Crystal record: La4RuNi3 (Pmm2)

La4RuNi3 was derived from La4RuCu3 (Pmm2) by replacing Cu by Au, then replacing Au by Ni.

The DFT code relaxed the cell in PBEsol, with the DFT code's soft PAW datasets, plane waves to 420 eV, Gaussian smearing of 0.1 eV. A copy was also relaxed with the hybrid HSE06, r2SCAN and the hybrid HSEsol.

Computing times, on virtual CPUs of a shared AMD EPYC server
Method | k-points | One run
PBEsol | 10×8×4 | 1.9 min on 1 CPU
r2SCAN | 10×8×4 | 2.2 min on 1 CPU
HSE06 | 8×7×3 | 78 s on 6 CPUs
HSEsol | 8×7×3 | 1.7 min on 4 CPUs
One run is the wall time to compute the 8-atom cell from scratch, at fixed geometry with those k-points, plus any analysis of its bands, orbitals and charges, which differs between methods.

The properties listed below are for a state with no moment on Ni. HSE06 tends to make a metal's bands too wide and its moments too large, so a GGA is often nearer to measurement. HSEsol tends to make a metal's bands too wide and its moments too large, so a GGA is often nearer to measurement. HSEsol is HSE06's screened hybrid on PBEsol in place of PBE. The density of states is a broadened average over interpolated bands, and can be 20% or more from the value at the Fermi level itself.

Formation energy (eV/atom): PBEsol gives −0.250, HSE06 gives −0.286, r2SCAN gives −0.252
Volume per atom (Å³): PBEsol gives 21.73, HSE06 gives 22.82, r2SCAN gives 22.88, HSEsol gives 21.91
Bulk modulus (GPa): PBEsol gives 66, r2SCAN gives 56
Density of states at E_F (states/eV per atom): PBEsol gives 0.73, HSE06 gives 0.58, r2SCAN gives 0.69, HSEsol gives 0.56
Shear modulus (GPa): PBEsol gives 13, r2SCAN gives 12
Debye temperature from elasticity (K): PBEsol gives 156, r2SCAN gives 152
Highest phonon at Γ (cm⁻¹): PBEsol gives 151, r2SCAN gives 136

It has no band gap in PBEsol. It has none in HSE06 or HSEsol either. The machine-learned potential SevenNet-l3i5 has no result, as it relaxes the crystal to another structure.

At 0 K, PBEsol finds no imaginary vibration at the zone centre.

The crystal is orthorhombic (Pmm2). Its primitive cell in extended XYZ format, in Å:
8
Lattice="3.8554 0 0 0 4.1829 0 0 0 10.7786" pbc="T T T"
Ni 0 2.091 6.222
Ni 1.928 0 2.501
Ni 1.928 2.091 0.994
Ru 0 0 8.019
La 0 0 0.2
La 0 2.091 3.178
La 1.928 0 5.681
La 1.928 2.091 8.597